Relaxed structures: IrNi5Zn4

Films of IrNi5Zn4 with (110) faces were cut to different thicknesses. Each has the bulk's composition, and bare surfaces. The in-plane lattice was held at the bulk's, and all atoms relaxed.

IrNi5Zn4 (P4/mmm), relaxed in PBEsol:
{"group": "P4/mmm", "cell": {"a": 2.633, "c": 16.787}, "sites": [["Ir", "1d", 0.5, 0.5, 0.5], ["Ni", "1a", 0, 0, 0], ["Ni", "2g", 0, 0, 0.196], ["Ni", "2g", 0, 0, 0.3953], ["Zn", "2h", 0.5, 0.5, 0.098], ["Zn", "2h", 0.5, 0.5, 0.2944]]}

The (110) surface of IrNi5Zn4 (P4/mmm), 3.7 Å film, relaxed in r2SCAN:
20
Lattice="16.7466 0 0 0 3.7448 0 0 0 14.8621" pbc="T T F"
Zn 4.969 0 6.216
Zn 11.777 0 6.216
Zn 1.726 0 6.407
Zn 15.02 0 6.407
Ir 8.373 0 6.668
Ni 0 1.872 6.724
Ni 3.447 1.872 6.695
Ni 6.485 1.872 6.651
Ni 10.262 1.872 6.651
Ni 13.3 1.872 6.695
Ni 0 0 8.138
Ni 3.447 0 8.167
Ni 6.485 0 8.211
Ni 10.262 0 8.211
Ni 13.3 0 8.167
Ir 8.373 1.872 8.195
Zn 1.726 1.872 8.455
Zn 15.02 1.872 8.455
Zn 4.969 1.872 8.647
Zn 11.777 1.872 8.647

The (110) surface of IrNi5Zn4 (P4/mmm), 3.7 Å film, relaxed in PBEsol:
20
Lattice="16.7865 0 0 0 3.7243 0 0 0 14.8621" pbc="T T F"
Zn 5.006 0 6.236
Zn 11.78 0 6.236
Zn 1.735 0 6.412
Zn 15.051 0 6.412
Ir 8.393 0 6.648
Ni 6.539 1.862 6.638
Ni 10.248 1.862 6.638
Ni 0 1.862 6.724
Ni 3.461 1.862 6.697
Ni 13.325 1.862 6.697
Ni 0 0 8.138
Ni 3.461 0 8.165
Ni 6.539 0 8.224
Ni 10.248 0 8.224
Ni 13.325 0 8.165
Ir 8.393 1.862 8.214
Zn 1.735 1.862 8.45
Zn 15.051 1.862 8.45
Zn 5.006 1.862 8.626
Zn 11.78 1.862 8.626

The (110) surface of IrNi5Zn4 (P4/mmm), 5.6 Å film, relaxed in r2SCAN:
30
Lattice="16.7466 0 0 0 3.7448 0 0 0 16.7242" pbc="T T F"
Zn 1.65 0 6.42
Zn 4.944 0 6.393
Zn 11.803 0 6.393
Zn 15.097 0 6.42
Ir 8.373 0 6.567
Ni 0 1.872 6.636
Ni 3.293 1.872 6.604
Ni 6.606 1.872 6.641
Ni 10.14 1.872 6.641
Ni 13.454 1.872 6.604
Ni 0 0 8.362
Ni 3.306 0 8.362
Ni 6.565 0 8.362
Ni 10.182 0 8.362
Ni 13.44 0 8.362
Zn 1.66 1.872 8.362
Zn 4.914 1.872 8.362
Ir 8.373 1.872 8.362
Zn 11.833 1.872 8.362
Zn 15.087 1.872 8.362
Ni 0 1.872 10.089
Ni 3.293 1.872 10.12
Ni 6.606 1.872 10.083
Ni 10.14 1.872 10.083
Ni 13.454 1.872 10.12
Ir 8.373 0 10.157
Zn 1.65 0 10.305
Zn 4.944 0 10.331
Zn 11.803 0 10.331
Zn 15.097 0 10.305

The (110) surface of IrNi5Zn4 (P4/mmm), 5.6 Å film, relaxed in PBEsol:
30
Lattice="16.7865 0 0 0 3.7243 0 0 0 16.7242" pbc="T T F"
Zn 1.66 0 6.428
Zn 4.967 0 6.396
Zn 11.82 0 6.396
Zn 15.127 0 6.428
Ir 8.393 0 6.573
Ni 0 1.862 6.65
Ni 3.313 1.862 6.621
Ni 6.635 1.862 6.633
Ni 10.152 1.862 6.633
Ni 13.473 1.862 6.621
Ni 0 0 8.362
Ni 3.327 0 8.362
Ni 6.599 0 8.362
Ni 10.188 0 8.362
Ni 13.46 0 8.362
Zn 1.669 1.862 8.362
Zn 4.947 1.862 8.362
Ir 8.393 1.862 8.362
Zn 11.839 1.862 8.362
Zn 15.117 1.862 8.362
Ni 0 1.862 10.075
Ni 3.313 1.862 10.104
Ni 6.635 1.862 10.091
Ni 10.152 1.862 10.091
Ni 13.473 1.862 10.104
Ir 8.393 0 10.151
Zn 1.66 0 10.296
Zn 4.967 0 10.328
Zn 11.82 0 10.328
Zn 15.127 0 10.296

The (110) surface of IrNi5Zn4 (P4/mmm), 7.4 Å film, relaxed in r2SCAN:
40
Lattice="16.7466 0 0 0 3.7448 0 0 0 18.5864" pbc="T T F"
Zn 1.642 0 6.401
Zn 4.963 0 6.383
Zn 11.783 0 6.383
Zn 15.105 0 6.401
Ir 8.373 0 6.561
Ni 0 1.872 6.619
Ni 3.302 1.872 6.592
Ni 13.445 1.872 6.592
Ni 6.609 1.872 6.655
Ni 10.138 1.872 6.655
Ni 0 0 8.337
Ni 3.285 0 8.313
Ni 13.462 0 8.313
Ni 6.587 0 8.351
Ni 10.16 0 8.351
Zn 1.653 1.872 8.38
Zn 4.911 1.872 8.384
Ir 8.373 1.872 8.358
Zn 11.835 1.872 8.384
Zn 15.093 1.872 8.38
Zn 1.653 0 10.206
Zn 4.911 0 10.202
Ir 8.373 0 10.228
Zn 11.835 0 10.202
Zn 15.093 0 10.206
Ni 0 1.872 10.249
Ni 6.587 1.872 10.236
Ni 10.16 1.872 10.236
Ni 3.285 1.872 10.273
Ni 13.462 1.872 10.273
Ni 6.609 0 11.932
Ni 10.138 0 11.932
Ni 0 0 11.967
Ni 3.302 0 11.995
Ni 13.445 0 11.995
Ir 8.373 1.872 12.025
Zn 1.642 1.872 12.186
Zn 4.963 1.872 12.203
Zn 11.783 1.872 12.203
Zn 15.105 1.872 12.186

The (110) surface of IrNi5Zn4 (P4/mmm), 7.4 Å film, relaxed in PBEsol:
40
Lattice="16.7865 0 0 0 3.7243 0 0 0 18.5864" pbc="T T F"
Zn 1.65 0 6.415
Zn 4.983 0 6.39
Zn 11.804 0 6.39
Zn 15.137 0 6.415
Ir 8.393 0 6.57
Ni 0 1.862 6.642
Ni 3.317 1.862 6.612
Ni 13.469 1.862 6.612
Ni 6.635 1.862 6.654
Ni 10.151 1.862 6.654
Ni 0 0 8.342
Ni 3.303 0 8.318
Ni 13.483 0 8.318
Ni 6.613 0 8.359
Ni 10.173 0 8.359
Zn 1.663 1.862 8.388
Zn 4.936 1.862 8.387
Ir 8.393 1.862 8.364
Zn 11.85 1.862 8.387
Zn 15.124 1.862 8.388
Zn 1.663 0 10.199
Zn 4.936 0 10.2
Ir 8.393 0 10.222
Zn 11.85 0 10.2
Zn 15.124 0 10.199
Ni 0 1.862 10.244
Ni 6.613 1.862 10.228
Ni 10.173 1.862 10.228
Ni 3.303 1.862 10.268
Ni 13.483 1.862 10.268
Ni 0 0 11.944
Ni 6.635 0 11.932
Ni 10.151 0 11.932
Ni 3.317 0 11.974
Ni 13.469 0 11.974
Ir 8.393 1.862 12.017
Zn 1.65 1.862 12.171
Zn 4.983 1.862 12.196
Zn 11.804 1.862 12.196
Zn 15.137 1.862 12.171
